Relaxed structures: PbAl2ZrO6

In PbAl2ZrO6, every Al atom was replaced by Sc, Fe or La. Each began in the structure of PbAl2ZrO6, and the atoms and the lattice relaxed within its symmetry.

PbSc2ZrO6 (R32), unstable to distortion according to a learned potential, relaxed in r2SCAN:
{"group": "R32", "cell": {"a": 5.658, "c": 13.88}, "sites": [["O", "9d", 0, 0.4255, 0], ["O", "9e", 0, 0.6473, 0.5], ["Pb", "3a", 0, 0, 0], ["Sc", "6c", 0, 0, 0.2521], ["Zr", "3b", 0, 0, 0.5]]}

PbFe2ZrO6 (R32), spin-polarized, unstable to distortion according to a learned potential, relaxed in PBEsol (doubtful):
{"group": "R32", "cell": {"a": 5.396, "c": 12.805}, "sites": [["Fe", "6c", 0, 0, 0.2523], ["O", "9d", 0, 0.4438, 0], ["O", "9e", 0, 0.622, 0.5], ["Pb", "3a", 0, 0, 0], ["Zr", "3b", 0, 0, 0.5]]}

PbLa2ZrO6 (R32), unstable to distortion according to a learned potential, relaxed in r2SCAN:
{"group": "R32", "cell": {"a": 6.227, "c": 15.623}, "sites": [["La", "6c", 0, 0, 0.251], ["O", "9d", 0, 0.3815, 0], ["O", "9e", 0, 0.6874, 0.5], ["Pb", "3a", 0, 0, 0], ["Zr", "3b", 0, 0, 0.5]]}

PbLa2ZrO6 (R32), unstable to distortion according to a learned potential, relaxed in r2SCAN+rVV10:
{"group": "R32", "cell": {"a": 6.218, "c": 15.418}, "sites": [["La", "6c", 0, 0, 0.2502], ["O", "9d", 0, 0.3813, 0], ["O", "9e", 0, 0.6869, 0.5], ["Pb", "3a", 0, 0, 0], ["Zr", "3b", 0, 0, 0.5]]}

PbFe2ZrO6 (R32), held on the lattice of PbAl2ZrO6, spin-polarized, relaxed in r2SCAN:
{"group": "R32", "cell": {"a": 5.296, "c": 12.925}, "sites": [["Fe", "6c", 0, 0, 0.2499], ["O", "9d", 0, 0.4388, 0], ["O", "9e", 0, 0.624, 0.5], ["Pb", "3a", 0, 0, 0], ["Zr", "3b", 0, 0, 0.5]]}

PbFe2ZrO6 (R32), held on the lattice of PbAl2ZrO6, spin-polarized, relaxed in PBEsol (doubtful):
{"group": "R32", "cell": {"a": 5.293, "c": 12.879}, "sites": [["Fe", "6c", 0, 0, 0.2516], ["O", "9d", 0, 0.4481, 0], ["O", "9e", 0, 0.6172, 0.5], ["Pb", "3a", 0, 0, 0], ["Zr", "3b", 0, 0, 0.5]]}
